Relaxed structures: RuCu3Al6

One point defect at a time was put into RuCu3Al6: Al vacancy (site 3 of 6); Cu vacancy (site 3 of 3). The perfect cell has 30 atoms. Its lattice was held, and the atoms relaxed.

A neutral Al vacancy (site 3 of 6) in RuCu3Al6 (P3m1), 30-atom cell, relaxed in r2SCAN (VASP):
{"group": "P31m", "cell": {"a": 7.141, "c": 10.077}, "sites": [["Al", "1a", 0, 0, 0.826], ["Al", "2b", "1/3", "2/3", 0.3202], ["Al", "2b", "1/3", "2/3", 0.8283], ["Al", "3c", 0, 0.2856, 0.4392], ["Al", "3c", 0, 0.3339, 0.012], ["Al", "3c", 0, 0.6657, 0.6816], ["Al", "3c", 0, 0.6876, 0.1926], ["Cu", "1a", 0, 0, 0.0692], ["Cu", "1a", 0, 0, 0.5841], ["Cu", "2b", "1/3", "2/3", 0.073], ["Cu", "2b", "1/3", "2/3", 0.5862], ["Cu", "3c", 0, 0.6658, 0.932], ["Ru", "3c", 0, 0.6316, 0.4363]]}

A neutral Al vacancy (site 3 of 6) in RuCu3Al6 (P3m1), 30-atom cell, relaxed in PBEsol (VASP):
{"group": "P31m", "cell": {"a": 7.133, "c": 10.076}, "sites": [["Al", "1a", 0, 0, 0.8257], ["Al", "2b", "1/3", "2/3", 0.32], ["Al", "2b", "1/3", "2/3", 0.828], ["Al", "3c", 0, 0.2833, 0.4375], ["Al", "3c", 0, 0.3345, 0.0126], ["Al", "3c", 0, 0.665, 0.6814], ["Al", "3c", 0, 0.6908, 0.1941], ["Cu", "1a", 0, 0, 0.0688], ["Cu", "1a", 0, 0, 0.5839], ["Cu", "2b", "1/3", "2/3", 0.0731], ["Cu", "2b", "1/3", "2/3", 0.585], ["Cu", "3c", 0, 0.6659, 0.9328], ["Ru", "3c", 0, 0.6298, 0.4366]]}

A neutral Cu vacancy (site 3 of 3) in RuCu3Al6 (P3m1), 30-atom cell, relaxed in r2SCAN (VASP):
{"group": "P31m", "cell": {"a": 7.141, "c": 10.077}, "sites": [["Al", "1a", 0, 0, 0.3346], ["Al", "1a", 0, 0, 0.8219], ["Al", "2b", "1/3", "2/3", 0.3232], ["Al", "2b", "1/3", "2/3", 0.8236], ["Al", "3c", 0, 0.3221, 0.4826], ["Al", "3c", 0, 0.3329, 0.0033], ["Al", "3c", 0, 0.6696, 0.1814], ["Al", "3c", 0, 0.6716, 0.6759], ["Cu", "1a", 0, 0, 0.0732], ["Cu", "2b", "1/3", "2/3", 0.07], ["Cu", "2b", "1/3", "2/3", 0.5822], ["Cu", "3c", 0, 0.6666, 0.925], ["Ru", "3c", 0, 0.6587, 0.4288]]}

A neutral Cu vacancy (site 3 of 3) in RuCu3Al6 (P3m1), 30-atom cell, relaxed in PBEsol (VASP):
{"group": "P31m", "cell": {"a": 7.133, "c": 10.076}, "sites": [["Al", "1a", 0, 0, 0.3352], ["Al", "1a", 0, 0, 0.8204], ["Al", "2b", "1/3", "2/3", 0.3226], ["Al", "2b", "1/3", "2/3", 0.8226], ["Al", "3c", 0, 0.3202, 0.4851], ["Al", "3c", 0, 0.3328, 0.0033], ["Al", "3c", 0, 0.6698, 0.1816], ["Al", "3c", 0, 0.672, 0.6758], ["Cu", "1a", 0, 0, 0.0726], ["Cu", "2b", "1/3", "2/3", 0.069], ["Cu", "2b", "1/3", "2/3", 0.5807], ["Cu", "3c", 0, 0.6664, 0.9255], ["Ru", "3c", 0, 0.6573, 0.4289]]}
